Mn3Pd (Pmm2)

Mn3Pd was built from Co3Pd (Pmm2; itself made from Co by substitution) by replacing Co by Mn.

The geometry is from LDA (VASP, 500 eV cutoff) under symmetry constraints. Values from the machine-learned potential PET-OMat-S follow a separate relaxation.

Computing times, on virtual CPUs of a shared Intel Xeon (Granite Rapids) server
Method | k-points | One run
LDA (VASP) | 14×9×8 | not given
r2SCAN (our DFT code) | 14×9×8 | 96 s on 1 CPU
PET-OMat-S | n/a | under 1 s on 1 CPU
One run is the wall time to compute the 4-atom cell from scratch, at fixed geometry with those k-points, plus any analysis of its bands, orbitals and charges, which differs between methods.

The properties listed below are for a state with no moment on Mn. The formation energy's elemental references include antiferromagnetic fcc Mn. The Fermi velocity is from interpolated bands, which at times puts it 10 to 20% too low. The density of states is a broadened average over interpolated bands, and can be 20% or more from the value at the Fermi level itself.

The crystal is orthorhombic (Pmm2). Its primitive cell in JSON:
{"lattice_angstrom": [[2.5308, 0.0, 0.0], [0.0, -3.9785, 0.0], [0.0, 0.0, -4.4149]], "species": ["Mn", "Mn", "Mn", "Pd"], "fractional": [[0.5, 0.0, 0.8164], [0.0, 0.5, 0.66], [0.0, 0.0, 0.3593], [0.5, 0.5, 0.1642]]}

Formation energy (eV/atom): LDA gives 0.094, PET-OMat-S gives 0.083
Volume per atom (Å³): LDA gives 11.11, PET-OMat-S gives 12.27
Bulk modulus (GPa): PET-OMat-S gives 84
Density of states at E_F (states/eV per atom): LDA gives 1.26
Mean Fermi velocity (10⁵ m/s): LDA gives 2.3

It has no band gap in LDA, and the states at the Fermi level are mainly Mn d.

At 0 K, PET-OMat-S finds no imaginary vibration in a supercell of 64 atoms. In LDA it is unstable against its elements.